Relaxed structures: Mg3Ga2GeO8

One point defect at a time was put into Mg3Ga2GeO8: O vacancy (site 1 of 8); Mg-on-Ga antisite (site 2 of 2). The perfect cell has 28 atoms. Its lattice was held, and the atoms relaxed.

Mg3Ga2GeO8 (Cm), relaxed in HSE06:
{"group": "Cm", "cell": {"a": 16.859, "b": 3.168, "c": 5.605, "beta": 96.71}, "sites": [["Ga", "2a", 0.3202, 0.5, 0.6059], ["Ga", "2a", 0.3239, 0, 0.1119], ["Ge", "2a", 0.4973, 0, 0.4985], ["Mg", "2a", 0.163, 0.5, 0.8825], ["Mg", "2a", 0.1749, 0, 0.3924], ["Mg", "2a", 0.4898, 0.5, 0.9943], ["O", "2a", 0.0459, 0.5, 0.816], ["O", "2a", 0.0564, 0, 0.3863], ["O", "2a", 0.2032, 0, 0.0613], ["O", "2a", 0.2042, 0.5, 0.5787], ["O", "2a", 0.3115, 0, 0.4343], ["O", "2a", 0.3315, 0.5, 0.9412], ["O", "2a", 0.4357, 0.5, 0.609], ["O", "2a", 0.4425, 0, 0.1876]]}

Mg3Ga2GeO8 (Cm), relaxed in r2SCAN+rVV10:
{"group": "Cm", "cell": {"a": 16.808, "b": 3.163, "c": 5.597, "beta": 96.72}, "sites": [["Ga", "2a", 0.32, 0.5, 0.6061], ["Ga", "2a", 0.324, 0, 0.1118], ["Ge", "2a", 0.4973, 0, 0.4986], ["Mg", "2a", 0.163, 0.5, 0.8832], ["Mg", "2a", 0.1752, 0, 0.3921], ["Mg", "2a", 0.4897, 0.5, 0.9949], ["O", "2a", 0.046, 0.5, 0.8175], ["O", "2a", 0.0567, 0, 0.3845], ["O", "2a", 0.2034, 0, 0.0608], ["O", "2a", 0.2038, 0.5, 0.5791], ["O", "2a", 0.3111, 0, 0.4343], ["O", "2a", 0.3319, 0.5, 0.941], ["O", "2a", 0.4356, 0.5, 0.6091], ["O", "2a", 0.4422, 0, 0.187]]}

A neutral O vacancy (site 1 of 8) in Mg3Ga2GeO8 (Cm), 28-atom cell, relaxed in HSE06:
27
Lattice="0 6.3357 0 -0.6372 -3.1678 5.5689 8.4297 1.5839 -0.0271" pbc="T T T"
Mg 0.264 0.104 0.025
O 2.796 3.108 0.305
O 3.021 6.376 0.355
Mg 5.597 3.148 0.62
Mg 5.266 6.358 0.623
O 7.493 3.153 0.943
O 0.9 0.256 2.04
O 0.816 3.043 2.122
Ga 2.763 0.081 2.225
Ga 2.763 3.148 2.171
O 4.689 3.172 2.299
O 4.754 0.039 2.426
Ge 8.059 6.042 2.681
Ge -0.292 1.496 2.801
O 2.768 4.772 3.062
O 2.862 1.633 3.225
Mg 5.13 4.728 3.342
Mg 5.119 1.648 3.427
O 7.095 4.594 3.478
O 7.043 1.872 3.623
O 0.477 -1.648 4.435
O 0.497 1.624 4.695
Ga 2.404 -1.589 4.867
Ga 2.386 1.575 4.996
O 4.42 -1.569 5.149
O 4.408 1.562 5.258
Mg -0.376 -0.12 5.431

A neutral O vacancy (site 1 of 8) in Mg3Ga2GeO8 (Cm), 28-atom cell, relaxed in PBEsol:
27
Lattice="0 6.3667 0 -0.6396 -3.1834 5.5946 8.4305 1.5917 -0.0308" pbc="T T T"
Mg 0.257 0.104 0.005
O 2.782 3.126 0.302
O 3.018 6.406 0.358
Mg 5.597 3.164 0.619
Mg 5.272 6.391 0.626
O 7.501 3.169 0.936
O 0.883 0.214 2.053
O 0.811 3.071 2.115
Ga 2.759 0.076 2.234
Ga 2.758 3.16 2.179
O 4.692 3.179 2.305
O 4.757 0.04 2.435
Ge 8.047 6.133 2.698
Ge -0.293 1.519 2.816
O 2.791 4.791 3.078
O 2.861 1.636 3.236
Mg 5.115 1.653 3.44
Mg 5.114 4.749 3.353
O 7.085 4.621 3.507
O 7.057 1.844 3.623
O 0.485 -1.651 4.463
O 0.491 1.633 4.714
Ga 2.407 -1.596 4.889
Ga 2.387 1.583 5.018
O 4.417 -1.574 5.174
O 4.406 1.571 5.279
Mg -0.358 -0.118 5.481

A neutral O vacancy (site 1 of 8) in Mg3Ga2GeO8 (Cm), 28-atom cell, relaxed in r2SCAN:
27
Lattice="0 6.3445 0 -0.6386 -3.1723 5.5728 8.4283 1.5861 -0.0294" pbc="T T T"
Mg 0.261 0.104 0.018
O 2.791 3.109 0.302
O 3.021 6.386 0.356
Mg 5.595 3.15 0.617
Mg 5.264 6.368 0.626
O 7.493 3.157 0.936
O 0.899 0.251 2.043
O 0.816 3.051 2.118
Ga 2.764 0.084 2.228
Ga 2.763 3.151 2.17
O 4.691 3.173 2.298
O 4.754 0.042 2.431
Ge 8.052 6.058 2.675
Ge -0.293 1.499 2.805
O 2.775 4.778 3.059
O 2.862 1.638 3.23
Mg 5.121 4.734 3.342
Mg 5.113 1.652 3.432
O 7.088 4.602 3.482
O 7.04 1.868 3.624
O 0.479 -1.649 4.434
O 0.497 1.628 4.7
Ga 2.401 -1.593 4.865
Ga 2.387 1.576 5.003
O 4.418 -1.572 5.151
O 4.405 1.563 5.265
Mg -0.372 -0.12 5.442

A neutral O vacancy (site 1 of 8) in Mg3Ga2GeO8 (Cm), 28-atom cell, relaxed in r2SCAN+rVV10:
27
Lattice="0 6.3258 0 -0.6362 -3.1629 5.5606 8.404 1.5815 -0.0285" pbc="T T T"
Mg 0.259 0.104 0.013
O 2.776 3.099 0.299
O 2.995 6.368 0.356
Mg 5.583 3.139 0.614
Mg 5.298 6.349 0.635
O 7.476 3.149 0.933
O 0.889 0.234 2.048
O 0.811 3.049 2.111
Ga 2.757 0.082 2.221
Ga 2.754 3.141 2.163
O 4.68 3.161 2.289
O 4.74 0.042 2.424
Ge 8.02 6.06 2.664
Ge -0.292 1.499 2.805
O 2.776 4.762 3.054
O 2.852 1.632 3.223
Mg 5.1 4.718 3.335
Mg 5.094 1.646 3.427
O 7.062 4.592 3.477
O 7.019 1.849 3.613
O 0.475 -1.639 4.415
O 0.493 1.623 4.682
Ga 2.396 -1.591 4.854
Ga 2.383 1.574 4.995
O 4.406 -1.572 5.144
O 4.392 1.563 5.258
Mg -0.37 -0.118 5.439

A neutral Mg-on-Ga antisite (site 2 of 2) in Mg3Ga2GeO8 (Cm), 28-atom cell, spin-polarized, relaxed in HSE06:
28
Lattice="0 6.3357 0 -0.6372 -3.1678 5.5689 8.4297 1.5839 -0.0271" pbc="T T T"
Mg 0.232 0.043 0.024
Mg 0.227 3.165 0.113
O 2.613 3.177 0.32
O 2.711 6.398 0.334
Mg 5.637 3.195 0.612
Mg 5.688 6.367 0.638
O 7.565 3.169 0.947
O 7.608 6.344 1.009
Ga 2.859 0.034 2.175
O 0.87 0.06 2.178
Ga 2.731 3.147 2.183
O 4.786 -0.051 2.338
O 0.748 3.189 2.251
O 4.683 3.173 2.266
Ge -0.135 -1.407 2.725
Ge 8.086 3.124 2.704
O 2.824 1.585 3.133
O 2.777 4.763 3.142
O 7.076 1.541 3.218
Mg 5.096 1.594 3.33
Mg 5.016 4.687 3.399
O 6.995 4.33 3.62
O 0.369 -1.568 4.465
O 0.293 1.584 4.485
Ga 2.387 -1.55 4.969
Mg 2.605 1.618 5.013
O 4.366 -1.559 5.244
O 4.591 1.623 5.205

A neutral Mg-on-Ga antisite (site 2 of 2) in Mg3Ga2GeO8 (Cm), 28-atom cell, spin-polarized, relaxed in PBEsol:
28
Lattice="0 6.3667 0 -0.6396 -3.1834 5.5946 8.4305 1.5917 -0.0308" pbc="T T T"
Mg 0.283 3.178 0.082
Mg 0.312 6.372 0.091
O 2.66 3.139 0.342
O 2.657 6.413 0.342
Mg 5.659 3.192 0.632
Mg 5.659 6.359 0.633
O 7.605 3.175 0.969
O 7.603 6.376 0.972
O 0.832 -0.01 2.234
Ga 2.783 0.016 2.196
O 0.82 3.193 2.23
Ga 2.778 3.168 2.195
O 4.73 -0.009 2.318
O 4.732 3.191 2.319
Ge -0.289 1.585 2.781
Ge -0.28 4.778 2.79
O 2.827 1.593 3.139
O 2.825 4.774 3.176
O 7.04 1.579 3.294
O 7.031 4.786 3.31
Mg 5.043 1.591 3.382
Mg 5.033 4.775 3.391
O 0.39 -1.591 4.515
O 0.331 1.592 4.506
Ga 2.42 -1.591 5.002
Mg 2.458 1.592 5.006
O 4.51 1.592 5.249
O 4.403 -1.591 5.264

A neutral Mg-on-Ga antisite (site 2 of 2) in Mg3Ga2GeO8 (Cm), 28-atom cell, spin-polarized, relaxed in r2SCAN:
28
Lattice="0 6.3445 0 -0.6386 -3.1723 5.5728 8.4283 1.5861 -0.0294" pbc="T T T"
Mg 0.249 0.036 0.032
Mg 0.227 3.168 0.097
O 2.615 3.181 0.319
O 2.703 6.411 0.337
Mg 5.638 3.201 0.611
Mg 5.678 6.373 0.635
O 7.568 3.169 0.948
O 7.603 6.355 0.998
O 0.871 0.047 2.183
Ga 2.854 0.031 2.176
O 0.756 3.196 2.246
Ga 2.732 3.155 2.181
O 4.785 -0.046 2.339
O 4.687 3.175 2.269
Ge -0.146 -1.423 2.731
Ge 8.091 3.131 2.714
O 2.824 1.589 3.128
O 2.789 4.768 3.145
O 7.072 1.544 3.244
Mg 5.088 1.596 3.338
Mg 5.005 4.699 3.401
O 6.987 4.366 3.592
O 0.378 -1.577 4.473
O 0.327 1.581 4.488
Ga 2.385 -1.553 4.971
Mg 2.57 1.624 5.006
O 4.569 1.624 5.21
O 4.362 -1.561 5.251

A neutral Mg-on-Ga antisite (site 2 of 2) in Mg3Ga2GeO8 (Cm), 28-atom cell, spin-polarized, relaxed in r2SCAN+rVV10:
28
Lattice="0 6.3258 0 -0.6362 -3.1629 5.5606 8.404 1.5815 -0.0285" pbc="T T T"
Mg 0.256 0.034 0.04
Mg 0.22 3.157 0.087
O 2.604 3.175 0.317
O 2.688 6.392 0.338
Mg 5.624 3.193 0.607
Mg 5.663 6.357 0.633
O 7.546 3.157 0.944
O 7.581 6.335 0.994
O 0.866 0.044 2.183
Ga 2.845 0.029 2.172
Ga 2.726 3.146 2.173
O 0.754 3.183 2.24
O 4.774 -0.046 2.333
O 4.677 3.166 2.262
Ge -0.151 -1.43 2.729
Ge 8.072 3.122 2.708
O 2.817 1.584 3.122
O 2.782 4.752 3.138
O 7.05 1.539 3.251
Mg 5.072 1.591 3.332
Mg 4.995 4.685 3.395
O 6.972 4.368 3.58
O 0.381 -1.575 4.466
O 0.332 1.578 4.479
Ga 2.376 -1.547 4.959
Mg 2.559 1.622 4.995
O 4.348 -1.556 5.24
O 4.554 1.622 5.199
